Computed properties of HfZr5Se6 (P-62m)

HfZr5Se6 was modelled from ZrO (P-62m) by replacing 16.7% of the Zr by Hf in an ordered pattern, then replacing O by Se.

How was it computed?
The geometry is from r2SCAN (our DFT code, 500 eV cutoff) under symmetry constraints. Values from the hybrid HSE06 (our DFT code) and PBEsol (our DFT code) follow a separate relaxation.

Computing times, on virtual CPUs of a shared AMD EPYC server
Method | k-points | One run
r2SCAN (our DFT code) | 6×6×4 | 73 s on 1 CPU
r2SCAN (VASP) | 6×6×4 | not given
PBEsol (our DFT code) | 6×6×4 | 59 s on 1 CPU
TM (VASP) | 6×6×4 | not given
r2SCAN+D3(BJ) (our DFT code) | 6×6×4 | 59 s on 1 CPU
HSE06 (our DFT code) | 6×6×4 | 59 s on 8 CPUs
HISS+SOC (our DFT code) | 6×6×4 | 6.1 min on 16 CPUs
One run is the wall time to compute the 12-atom cell from scratch, at fixed geometry with those k-points, plus any analysis of its bands, orbitals and charges, which differs between methods.

A machine-learned potential finds that this structure, once disturbed, distorts and gains at least 100 meV per atom. HSE06 tends to make a metal's bands too wide and its moments too large, so a GGA is often nearer to measurement. The density of states is a broadened average over interpolated bands, and can be 20% or more from the value at the Fermi level itself.

Where are the atoms?
The crystal is hexagonal (P-62m). Its primitive cell in fractional coordinates:
a, b, c = 6.663, 6.663, 7.057 Å; α, β, γ = 90°, 90°, 120°
Se 0.3842 0 0
Se 0.3875 0 0.5
Se 0.6158 0.6158 0
Se 0.6125 0.6125 0.5
Se 0 0.3842 0
Se 0 0.3875 0.5
Hf 0 0 0
Zr 0 0 0.5
Zr 0.3333 0.6667 0.2505
Zr 0.3333 0.6667 0.7495
Zr 0.6667 0.3333 0.2505
Zr 0.6667 0.3333 0.7495

What does the calculation predict?
Property | r2SCAN | HSE06 | PBEsol
Formation energy (eV/atom) | −1.157 | −1.144 | −1.050
Volume per atom (Å³) | 22.61 | 22.27 | 21.91
Bulk modulus (GPa) | 104 | 108 | 108
Density of states within 0.4 eV of E_F (states/eV per atom) | 0.41 | 0.29 | 0.45
Shear modulus (GPa) | 42 | 45 | 40
Debye temperature from elasticity (K) | 293 | 303 | 285

It has no band gap in r2SCAN, and the states at the Fermi level are mainly Zr d. It has none in HSE06 or HISS+SOC either.

What is known of its stability?
At 0 K, PBEsol finds it unstable, with imaginary vibration at the zone centre (down to 30i cm⁻¹).